C10H10F2CdN6O2 (P-1)

C10H10F2CdN6O2 was derived from C10H10Cl2HgN6O2 (P-1) by replacing Hg by Cd, then replacing Cl by F.

We optimised the atoms and lattice with plane-wave rVV10 in our DFT code, keeping the symmetry. We then ran G0W0@r2SCAN (VASP) and r2SCAN+D3(BJ) (VASP) on the result.

Computing times, on virtual CPUs of a shared AMD EPYC server
Method | k-points | One run
rVV10 (our DFT code) | 6×3×2 | 50 s on 1 CPU
r2SCAN+D3(BJ) (VASP) | 6×3×2 | not given
DD-r2SCANH (VASP) | 3×2×1 | not given
HSE06+D3(BJ) (our DFT code) | 5×3×2 | 88 s on 2 CPUs
G0W0@r2SCAN (VASP) | 4×2×1 | not given
One run is the wall time to compute the 31-atom cell from scratch, at fixed geometry with those k-points, plus any analysis of its bands, orbitals and charges, which differs between methods. One run of DD-r2SCANH (VASP) leaves out the run for its permittivity. Semilocal runs correct the energies, forces and stresses of HSE06+D3(BJ) (our DFT code) for a coarse k-mesh, and a single run's time leaves them out.

The G0W0@r2SCAN gap is rough, as its basis and k-mesh aren't fully converged. The formation energy's elemental references include diamond-cubic C.

The crystal is triclinic, P-1 (No. 2), with a = 3.508 Å, b = 6.181 Å, c = 13.910 Å, α = 82.3°, β = 89.6°, γ = 84.7°. Its sites are H 2i (0.320, 0.276, 0.2801), 2i (0.326, 0.459, 0.1070), 2i (0.751, 0.004, 0.2010), 2i (0.121, 0.162, 0.4598), 2i (0.355, 0.377, 0.4958); C 2i (0.419, 0.438, 0.2627), 2i (0.422, 0.540, 0.1663), 2i (0.349, 0.158, 0.7809), 2i (0.350, 0.263, 0.6854), 2i (0.202, 0.146, 0.6073); N 2i (0.528, 0.537, 0.3372), 2i (0.534, 0.744, 0.1454), 2i (0.225, 0.238, 0.5152); O 2i (0.946, 0.031, 0.3679); F 2i (0.972, 0.173, 0.0640); Cd 1d (1/2, 0, 0).

At 0 K, rVV10 finds no imaginary vibration at the zone centre.

Band gap (eV): rVV10 gives 2.58, G0W0@r2SCAN gives 5.47, r2SCAN+D3(BJ) gives 2.94
Formation energy (eV/atom): rVV10 gives −0.415
Volume per atom (Å³): rVV10 gives 9.60
Bulk modulus (GPa): rVV10 gives 22

In rVV10 the gap is indirect; the conduction edge is mainly N p and C p. The machine-learned potential SevenNet-0+D3(BJ) has no result, as it relaxes the parent to another structure.